Relaxed structures: SrYIr4

In SrYIr4, one Sr atom in 4 was replaced by Na, Ba or La. All runs used one cell of 24 atoms, in which the atoms and the lattice relaxed.

SrYIr4 (F-43m), relaxed in LDA (VASP):
{"group": "F-43m", "cell": {"a": 7.53}, "sites": [["Ir", "16e", 0.1249, 0.1249, 0.6249], ["Sr", "4a", 0, 0, 0], ["Y", "4c", 0.25, 0.25, 0.25]]}

SrYIr4 (F-43m), relaxed in optPBE-vdW (VASP):
{"group": "F-43m", "cell": {"a": 7.688}, "sites": [["Ir", "16e", 0.1248, 0.1248, 0.6248], ["Sr", "4a", 0, 0, 0], ["Y", "4c", 0.25, 0.25, 0.25]]}

SrYIr4 (F-43m), relaxed in r2SCAN+D3(BJ)-ATM (our DFT code):
{"group": "F-43m", "cell": {"a": 7.595}, "sites": [["Ir", "16e", 0.1249, 0.1249, 0.6249], ["Sr", "4a", 0, 0, 0], ["Y", "4c", 0.25, 0.25, 0.25]]}

Na substituting for Sr in SrYIr4 (F-43m), 1 in 4, relaxed in r2SCAN (our DFT code):
{"group": "P-43m", "cell": {"a": 7.581}, "sites": [["Ir", "4e", 0.3768, 0.3768, 0.6232], ["Ir", "12i", 0.1199, 0.1199, 0.6369], ["Na", "1a", 0, 0, 0], ["Sr", "3c", 0, 0.5, 0.5], ["Y", "4e", 0.2458, 0.2458, 0.2458]]}

Na substituting for Sr in SrYIr4 (F-43m), 1 in 4, relaxed in PBEsol (our DFT code):
{"group": "P-43m", "cell": {"a": 7.533}, "sites": [["Ir", "4e", 0.3765, 0.3765, 0.6235], ["Ir", "12i", 0.1204, 0.1204, 0.6354], ["Na", "1a", 0, 0, 0], ["Sr", "3c", 0, 0.5, 0.5], ["Y", "4e", 0.2462, 0.2462, 0.2462]]}

Na substituting for Sr in SrYIr4 (F-43m), 1 in 4, relaxed in optPBE-vdW (VASP):
{"group": "P-43m", "cell": {"a": 7.656}, "sites": [["Ir", "4e", 0.3766, 0.3766, 0.6234], ["Ir", "12i", 0.1205, 0.1205, 0.6352], ["Na", "1a", 0, 0, 0], ["Sr", "3c", 0, 0.5, 0.5], ["Y", "4e", 0.245, 0.245, 0.245]]}

Na substituting for Sr in SrYIr4 (F-43m), 1 in 4, relaxed in r2SCAN+D3(BJ)-ATM (our DFT code):
{"group": "P-43m", "cell": {"a": 7.564}, "sites": [["Ir", "4e", 0.3768, 0.3768, 0.6232], ["Ir", "12i", 0.1198, 0.1198, 0.6369], ["Na", "1a", 0, 0, 0], ["Sr", "3c", 0, 0.5, 0.5], ["Y", "4e", 0.246, 0.246, 0.246]]}

Na substituting for Sr in SrYIr4 (F-43m), 1 in 4, relaxed in HSE06 (our DFT code):
{"group": "P-43m", "cell": {"a": 7.558}, "sites": [["Ir", "4e", 0.3772, 0.3772, 0.6228], ["Ir", "12i", 0.1193, 0.1193, 0.6383], ["Na", "1a", 0, 0, 0], ["Sr", "3c", 0, 0.5, 0.5], ["Y", "4e", 0.2464, 0.2464, 0.2464]]}

Ba substituting for Sr in SrYIr4 (F-43m), 1 in 4, relaxed in r2SCAN (our DFT code):
{"group": "P-43m", "cell": {"a": 7.635}, "sites": [["Ba", "1a", 0, 0, 0], ["Ir", "4e", 0.3754, 0.3754, 0.6246], ["Ir", "12i", 0.1275, 0.1275, 0.6198], ["Sr", "3c", 0, 0.5, 0.5], ["Y", "4e", 0.2499, 0.2499, 0.2499]]}

Ba substituting for Sr in SrYIr4 (F-43m), 1 in 4, relaxed in PBEsol (our DFT code):
{"group": "P-43m", "cell": {"a": 7.581}, "sites": [["Ba", "1a", 0, 0, 0], ["Ir", "4e", 0.3755, 0.3755, 0.6245], ["Ir", "12i", 0.1272, 0.1272, 0.6203], ["Sr", "3c", 0, 0.5, 0.5], ["Y", "4e", 0.2497, 0.2497, 0.2497]]}

Ba substituting for Sr in SrYIr4 (F-43m), 1 in 4, relaxed in optPBE-vdW (VASP):
{"group": "P-43m", "cell": {"a": 7.71}, "sites": [["Ba", "1a", 0, 0, 0], ["Ir", "4e", 0.3755, 0.3755, 0.6245], ["Ir", "12i", 0.1273, 0.1273, 0.6201], ["Sr", "3c", 0, 0.5, 0.5], ["Y", "4e", 0.2504, 0.2504, 0.2504]]}

Ba substituting for Sr in SrYIr4 (F-43m), 1 in 4, relaxed in r2SCAN+D3(BJ)-ATM (our DFT code):
{"group": "P-43m", "cell": {"a": 7.616}, "sites": [["Ba", "1a", 0, 0, 0], ["Ir", "4e", 0.3755, 0.3755, 0.6245], ["Ir", "12i", 0.1275, 0.1275, 0.6199], ["Sr", "3c", 0, 0.5, 0.5], ["Y", "4e", 0.2498, 0.2498, 0.2498]]}

Ba substituting for Sr in SrYIr4 (F-43m), 1 in 4, relaxed in HSE06 (our DFT code):
{"group": "P-43m", "cell": {"a": 7.607}, "sites": [["Ba", "1a", 0, 0, 0], ["Ir", "4e", 0.3755, 0.3755, 0.6245], ["Ir", "12i", 0.127, 0.127, 0.621], ["Sr", "3c", 0, 0.5, 0.5], ["Y", "4e", 0.2502, 0.2502, 0.2502]]}

La substituting for Sr in SrYIr4 (F-43m), 1 in 4, relaxed in r2SCAN (our DFT code):
{"group": "P-43m", "cell": {"a": 7.618}, "sites": [["Ir", "4e", 0.3748, 0.3748, 0.6252], ["Ir", "12i", 0.1241, 0.1241, 0.6261], ["La", "1a", 0, 0, 0], ["Sr", "3c", 0, 0.5, 0.5], ["Y", "4e", 0.2526, 0.2526, 0.2526]]}

La substituting for Sr in SrYIr4 (F-43m), 1 in 4, relaxed in PBEsol (our DFT code):
{"group": "P-43m", "cell": {"a": 7.566}, "sites": [["Ir", "4e", 0.3748, 0.3748, 0.6252], ["Ir", "12i", 0.1241, 0.1241, 0.6261], ["La", "1a", 0, 0, 0], ["Sr", "3c", 0, 0.5, 0.5], ["Y", "4e", 0.2524, 0.2524, 0.2524]]}

La substituting for Sr in SrYIr4 (F-43m), 1 in 4, relaxed in LDA (VASP):
{"group": "P-43m", "cell": {"a": 7.534}, "sites": [["Ir", "4e", 0.3749, 0.3749, 0.6251], ["Ir", "12i", 0.1241, 0.1241, 0.626], ["La", "1a", 0, 0, 0], ["Sr", "3c", 0, 0.5, 0.5], ["Y", "4e", 0.2524, 0.2524, 0.2524]]}

La substituting for Sr in SrYIr4 (F-43m), 1 in 4, relaxed in optPBE-vdW (VASP):
{"group": "P-43m", "cell": {"a": 7.692}, "sites": [["Ir", "4e", 0.3748, 0.3748, 0.6252], ["Ir", "12i", 0.1239, 0.1239, 0.6262], ["La", "1a", 0, 0, 0], ["Sr", "3c", 0, 0.5, 0.5], ["Y", "4e", 0.2526, 0.2526, 0.2526]]}

La substituting for Sr in SrYIr4 (F-43m), 1 in 4, relaxed in r2SCAN+D3(BJ)-ATM (our DFT code):
{"group": "P-43m", "cell": {"a": 7.6}, "sites": [["Ir", "4e", 0.3748, 0.3748, 0.6252], ["Ir", "12i", 0.1241, 0.1241, 0.626], ["La", "1a", 0, 0, 0], ["Sr", "3c", 0, 0.5, 0.5], ["Y", "4e", 0.2526, 0.2526, 0.2526]]}

La substituting for Sr in SrYIr4 (F-43m), 1 in 4, relaxed in HSE06 (our DFT code):
{"group": "P-43m", "cell": {"a": 7.591}, "sites": [["Ir", "4e", 0.3747, 0.3747, 0.6253], ["Ir", "12i", 0.124, 0.124, 0.6262], ["La", "1a", 0, 0, 0], ["Sr", "3c", 0, 0.5, 0.5], ["Y", "4e", 0.2529, 0.2529, 0.2529]]}
